Relaxed structures: SnSiGe2

One point defect at a time was put into SnSiGe2: Ge-on-Si antisite (site 1 of 3); Si vacancy (site 2 of 3); Si vacancy (site 3 of 3). The perfect cell has 24 atoms. Its lattice was held, and the atoms relaxed.

SnSiGe2 (P1), relaxed in LDA (GPAW):
24
Lattice="0 8.1616 0 2.3479 -4.0808 -6.6735 -10.5736 2.0404 -0.0003" pbc="T T T"
Ge -5.73 -2.038 -5.948
Ge -5.73 2.043 -5.948
Sn -1.56 -0.002 -5.57
Sn -1.56 4.078 -5.57
Ge 0.868 0.001 -4.581
Ge 0.868 4.081 -4.581
Sn -5.512 0.002 -4.407
Sn -5.512 4.083 -4.407
Ge -3.105 0.002 -3.477
Ge -3.105 4.083 -3.477
Si 1.142 2.04 -3.28
Si 1.142 6.121 -3.28
Ge -7.183 4.081 -2.395
Ge -7.183 8.161 -2.395
Si -2.748 2.041 -2.233
Si -2.748 6.122 -2.233
Ge -0.48 2.04 -1.513
Ge -0.48 6.121 -1.513
Si -6.64 2.039 -1.165
Si -6.64 6.12 -1.165
Ge -4.336 2.038 -0.436
Ge -4.336 6.119 -0.436
Sn -10.544 2.039 -0.032
Sn -10.544 6.12 -0.032

A neutral Ge-on-Si antisite (site 1 of 3) in SnSiGe2 (P1), 24-atom cell, relaxed in LDA (GPAW):
24
Lattice="0 8.1616 0 2.3479 -4.0808 -6.6735 -10.5736 2.0404 -0.0003" pbc="T T T"
Ge -5.743 2.038 -5.953
Ge -5.723 -2.036 -5.945
Sn -1.559 -0.002 -5.568
Sn -1.559 4.081 -5.57
Ge 0.865 0.005 -4.58
Ge 0.868 4.086 -4.581
Sn -5.511 0.006 -4.407
Sn -5.521 4.075 -4.412
Ge -3.11 0.023 -3.493
Ge -3.115 4.047 -3.497
Si 1.143 2.044 -3.281
Si 1.153 6.126 -3.282
Ge -7.185 4.082 -2.395
Ge -7.177 8.166 -2.395
Si -2.748 2.034 -2.234
Ge -2.748 6.114 -2.232
Ge -0.482 2.038 -1.518
Ge -0.441 6.124 -1.499
Si -6.637 2.042 -1.164
Si -6.649 6.122 -1.163
Ge -4.334 2.041 -0.437
Ge -4.361 6.12 -0.411
Sn -10.535 2.048 -0.025
Sn -10.55 6.112 -0.03

A neutral Si vacancy (site 2 of 3) in SnSiGe2 (P1), 24-atom cell, relaxed in LDA (GPAW):
23
Lattice="0 8.1616 0 2.3479 -4.0808 -6.6735 -10.5736 2.0404 -0.0003" pbc="T T T"
Ge -5.994 1.949 -6.004
Ge -5.856 -1.997 -5.872
Sn -1.579 0.036 -5.407
Sn -1.568 4.113 -5.433
Ge 0.908 -0.033 -4.569
Ge 0.9 4.08 -4.502
Sn -5.664 4.011 -4.442
Sn -5.531 0.048 -4.298
Ge -3.193 4.086 -3.386
Ge -3.09 0.13 -3.283
Si 1.05 6.12 -3.204
Ge 1.002 2.02 -3.05
Ge -7.196 4.079 -2.323
Ge -7.25 8.168 -2.309
Si -2.809 6.158 -2.144
Si -2.687 2.171 -1.975
Ge -0.52 6.062 -1.356
Si -6.703 2.052 -1.062
Si -6.692 6.118 -1.074
Sn -0.264 3.512 -0.35
Ge -4.403 2.083 -0.287
Ge -4.392 6.149 -0.315
Sn -0.124 0.298 -0.149

A neutral Si vacancy (site 3 of 3) in SnSiGe2 (P1), 24-atom cell, relaxed in LDA (GPAW):
23
Lattice="0 8.1616 0 2.3479 -4.0808 -6.6735 -10.5736 2.0404 -0.0003" pbc="T T T"
Sn 2.324 4.065 -6.642
Sn -7.741 2.062 -6.429
Ge -5.79 6.117 -5.787
Sn -1.568 0.009 -5.505
Sn -1.611 4.08 -5.473
Ge 0.897 0.008 -4.551
Sn -5.655 0.283 -4.483
Sn -5.712 3.781 -4.515
Ge 0.828 4.082 -4.494
Ge -3.272 4.024 -3.462
Ge -3.163 0.036 -3.417
Si 1.077 2.022 -3.188
Si 1.077 6.145 -3.198
Ge -7.245 4.065 -2.335
Ge -7.232 8.187 -2.338
Si -2.904 6.078 -2.167
Si -2.785 2.072 -2.112
Ge -0.469 2.128 -1.356
Ge -0.529 6.026 -1.404
Si -6.758 2.046 -1.071
Ge -6.939 6.128 -0.953
Ge -4.431 2.041 -0.361
Ge -4.497 6.13 -0.342
